Relaxed structures: ScTaO4

Biaxial strain was applied to ScTaO4 in the (001) plane. Positive strain is tensile. Indices refer to the conventional cell of the ordered crystal (P21/c). The atoms and the rest of the lattice relaxed, so that the only stress is the imposed one.

ScTaO4 (P21/c), -1.2% biaxial strain in the (001) plane, relaxed in PBE (VASP):
{"group": "P2_1/c", "cell": {"a": 7.362, "b": 5.131, "c": 7.641, "beta": 99.76}, "sites": [["O", "4e", 0.0703, 0.0807, 0.6989], ["O", "4e", 0.1847, 0.5988, 0.5732], ["O", "4e", 0.302, 0.0641, 0.4099], ["O", "4e", 0.4091, 0.58, 0.3069], ["Sc", "4e", 0.3363, 0.2491, 0.6577], ["Ta", "4e", 0.1728, 0.7443, 0.3426]]}

ScTaO4 (P21/c), -2.4% biaxial strain in the (001) plane, relaxed in PBE (VASP):
{"group": "P2_1/c", "cell": {"a": 7.272, "b": 5.069, "c": 7.722, "beta": 99.1}, "sites": [["O", "4e", 0.0713, 0.0798, 0.6978], ["O", "4e", 0.1836, 0.5982, 0.5745], ["O", "4e", 0.3036, 0.0648, 0.4086], ["O", "4e", 0.4096, 0.5772, 0.308], ["Sc", "4e", 0.3365, 0.2476, 0.6541], ["Ta", "4e", 0.1725, 0.7423, 0.3467]]}

ScTaO4 (P21/c), -3.6% biaxial strain in the (001) plane, relaxed in PBE (VASP):
{"group": "P2_1/c", "cell": {"a": 7.183, "b": 5.007, "c": 7.814, "beta": 98.38}, "sites": [["O", "4e", 0.0722, 0.0785, 0.6965], ["O", "4e", 0.1826, 0.597, 0.5756], ["O", "4e", 0.3053, 0.0647, 0.4073], ["O", "4e", 0.4101, 0.5735, 0.3093], ["Sc", "4e", 0.3373, 0.2453, 0.6501], ["Ta", "4e", 0.1718, 0.7397, 0.3507]]}

ScTaO4 (P21/c), -3.6% biaxial strain in the (001) plane, other dimensions held, relaxed in PBE (VASP):
{"group": "P2_1/c", "cell": {"a": 7.183, "b": 5.007, "c": 7.561, "beta": 100.01}, "sites": [["O", "4e", 0.0726, 0.0792, 0.6924], ["O", "4e", 0.1798, 0.5977, 0.5777], ["O", "4e", 0.3101, 0.0627, 0.4081], ["O", "4e", 0.4111, 0.5677, 0.3153], ["Sc", "4e", 0.3385, 0.25, 0.1518], ["Ta", "4e", 0.1724, 0.7417, 0.3452]]}
